Relaxed structures: HfTi3N2

In HfTi3N2, every Hf atom was replaced by Zr, Mo or W. Each began in the structure of HfTi3N2, and the atoms and the lattice relaxed within its symmetry.

HfTi3N2 (Imma), relaxed in vdW-DF3-opt2 (Quantum ESPRESSO):
{"group": "Imma", "cell": {"a": 6.153, "b": 6.975, "c": 7.263}, "sites": [["Hf", "4e", 0, 0.25, 0.0409], ["N", "4c", 0.25, 0.25, 0.25], ["N", "4e", 0, 0.25, 0.7384], ["Ti", "4e", 0, 0.25, 0.4531], ["Ti", "8g", 0.25, 0.0488, 0.75]]}

HfTi3N2 (Imma), relaxed in optB88-vdW (VASP):
{"group": "Imma", "cell": {"a": 6.181, "b": 7.01, "c": 7.288}, "sites": [["Hf", "4e", 0, 0.25, 0.0412], ["N", "4c", 0.25, 0.25, 0.25], ["N", "4e", 0, 0.25, 0.7391], ["Ti", "4e", 0, 0.25, 0.4536], ["Ti", "8g", 0.25, 0.0488, 0.75]]}

HfTi3N2 (Imma), relaxed in HSE06 (our DFT code):
{"group": "Imma", "cell": {"a": 6.135, "b": 6.963, "c": 7.258}, "sites": [["Hf", "4e", 0, 0.25, 0.0414], ["N", "4c", 0.25, 0.25, 0.25], ["N", "4e", 0, 0.25, 0.7376], ["Ti", "4e", 0, 0.25, 0.4522], ["Ti", "8g", 0.25, 0.0501, 0.75]]}

HfTi3N2 (Imma), relaxed in HSE12+SOC (our DFT code):
{"group": "Imma", "cell": {"a": 6.121, "b": 6.953, "c": 7.248}, "sites": [["Hf", "4e", 0, 0.25, 0.0414], ["N", "4c", 0.25, 0.25, 0.25], ["N", "4e", 0, 0.25, 0.7374], ["Ti", "4e", 0, 0.25, 0.4521], ["Ti", "8g", 0.25, 0.0504, 0.75]]}

HfTi3N2 (Imma), relaxed in LDA (SIESTA):
{"group": "Imma", "cell": {"a": 6.084, "b": 6.899, "c": 7.177}, "sites": [["Hf", "4e", 0, 0.25, 0.0408], ["N", "4c", 0.25, 0.25, 0.25], ["N", "4e", 0, 0.25, 0.7384], ["Ti", "4e", 0, 0.25, 0.4528], ["Ti", "8g", 0.25, 0.0486, 0.75]]}

ZrTi3N2 (Imma), relaxed in HSE12+SOC (our DFT code):
{"group": "Imma", "cell": {"a": 6.14, "b": 6.958, "c": 7.295}, "sites": [["N", "4c", 0.25, 0.25, 0.25], ["N", "4e", 0, 0.25, 0.7346], ["Ti", "4e", 0, 0.25, 0.4502], ["Ti", "8g", 0.25, 0.0503, 0.75], ["Zr", "4e", 0, 0.25, 0.0403]]}

Ti3MoN2 (Imma), unstable to distortion according to a learned potential, relaxed in PBEsol (our DFT code):
{"group": "Imma", "cell": {"a": 5.995, "b": 6.905, "c": 6.946}, "sites": [["Mo", "4e", 0, 0.25, 0.0394], ["N", "4c", 0.25, 0.25, 0.25], ["N", "4e", 0, 0.25, 0.7451], ["Ti", "4e", 0, 0.25, 0.4538], ["Ti", "8g", 0.25, 0.0453, 0.75]]}

Ti3MoN2 (Imma), unstable to distortion according to a learned potential, relaxed in HSE12+SOC (our DFT code):
{"group": "Imma", "cell": {"a": 5.956, "b": 6.894, "c": 6.984}, "sites": [["Mo", "4e", 0, 0.25, 0.0332], ["N", "4c", 0.25, 0.25, 0.25], ["N", "4e", 0, 0.25, 0.7396], ["Ti", "4e", 0, 0.25, 0.4502], ["Ti", "8g", 0.25, 0.0456, 0.75]]}

Ti3WN2 (Imma), unstable to distortion according to a learned potential, relaxed in PBEsol (our DFT code):
{"group": "Imma", "cell": {"a": 5.987, "b": 6.931, "c": 6.934}, "sites": [["N", "4c", 0.25, 0.25, 0.25], ["N", "4e", 0, 0.25, 0.7481], ["Ti", "4e", 0, 0.25, 0.4567], ["Ti", "8g", 0.25, 0.0449, 0.75], ["W", "4e", 0, 0.25, 0.0413]]}

Ti3WN2 (Imma), unstable to distortion according to a learned potential, relaxed in vdW-DF3-opt2 (Quantum ESPRESSO):
{"group": "Imma", "cell": {"a": 6.014, "b": 6.956, "c": 6.977}, "sites": [["N", "4c", 0.25, 0.25, 0.25], ["N", "4e", 0, 0.25, 0.7473], ["Ti", "4e", 0, 0.25, 0.4568], ["Ti", "8g", 0.25, 0.0445, 0.75], ["W", "4e", 0, 0.25, 0.04]]}

Ti3WN2 (Imma), unstable to distortion according to a learned potential, relaxed in optB88-vdW (VASP):
{"group": "Imma", "cell": {"a": 6.047, "b": 6.986, "c": 7.01}, "sites": [["N", "4c", 0.25, 0.25, 0.25], ["N", "4e", 0, 0.25, 0.747], ["Ti", "4e", 0, 0.25, 0.4567], ["Ti", "8g", 0.25, 0.0445, 0.75], ["W", "4e", 0, 0.25, 0.0397]]}

Ti3WN2 (Imma), unstable to distortion according to a learned potential, relaxed in r2SCAN+SOC (our DFT code):
{"group": "Imma", "cell": {"a": 6.021, "b": 6.969, "c": 6.978}, "sites": [["N", "4c", 0.25, 0.25, 0.25], ["N", "4e", 0, 0.25, 0.7477], ["Ti", "4e", 0, 0.25, 0.4568], ["Ti", "8g", 0.25, 0.0444, 0.75], ["W", "4e", 0, 0.25, 0.0398]]}

Ti3WN2 (Imma), unstable to distortion according to a learned potential, relaxed in HSE06 (our DFT code):
{"group": "Imma", "cell": {"a": 5.976, "b": 6.926, "c": 6.965}, "sites": [["N", "4c", 0.25, 0.25, 0.25], ["N", "4e", 0, 0.25, 0.7452], ["Ti", "4e", 0, 0.25, 0.4549], ["Ti", "8g", 0.25, 0.045, 0.75], ["W", "4e", 0, 0.25, 0.0379]]}

Ti3WN2 (Imma), unstable to distortion according to a learned potential, relaxed in HSE12+SOC (our DFT code):
{"group": "Imma", "cell": {"a": 5.957, "b": 6.903, "c": 6.978}, "sites": [["N", "4c", 0.25, 0.25, 0.25], ["N", "4e", 0, 0.25, 0.7434], ["Ti", "4e", 0, 0.25, 0.454], ["Ti", "8g", 0.25, 0.0454, 0.75], ["W", "4e", 0, 0.25, 0.0356]]}

Ti3WN2 (Imma), unstable to distortion according to a learned potential, relaxed in LDA (SIESTA):
{"group": "Imma", "cell": {"a": 5.956, "b": 6.886, "c": 6.906}, "sites": [["N", "4c", 0.25, 0.25, 0.25], ["N", "4e", 0, 0.25, 0.7477], ["Ti", "4e", 0, 0.25, 0.4569], ["Ti", "8g", 0.25, 0.0448, 0.75], ["W", "4e", 0, 0.25, 0.0409]]}

Ti3MoN2 (Imma), held on the lattice of HfTi3N2, relaxed in r2SCAN (our DFT code):
{"group": "Imma", "cell": {"a": 6.168, "b": 6.996, "c": 7.271}, "sites": [["Mo", "4e", 0, 0.25, 0.0356], ["N", "4c", 0.25, 0.25, 0.25], ["N", "4e", 0, 0.25, 0.7442], ["Ti", "4e", 0, 0.25, 0.4531], ["Ti", "8g", 0.25, 0.0461, 0.75]]}

Ti3MoN2 (Imma), held on the lattice of HfTi3N2, relaxed in PBEsol (our DFT code):
{"group": "Imma", "cell": {"a": 6.126, "b": 6.945, "c": 7.23}, "sites": [["Mo", "4e", 0, 0.25, 0.0387], ["N", "4c", 0.25, 0.25, 0.25], ["N", "4e", 0, 0.25, 0.7464], ["Ti", "4e", 0, 0.25, 0.4534], ["Ti", "8g", 0.25, 0.0467, 0.75]]}

Ti3MoN2 (Imma), held on the lattice of HfTi3N2, relaxed in HSE12+SOC (our DFT code):
{"group": "Imma", "cell": {"a": 6.121, "b": 6.953, "c": 7.248}, "sites": [["Mo", "4e", 0, 0.25, 0.0312], ["N", "4c", 0.25, 0.25, 0.25], ["N", "4e", 0, 0.25, 0.7398], ["Ti", "4e", 0, 0.25, 0.4492], ["Ti", "8g", 0.25, 0.0472, 0.75]]}
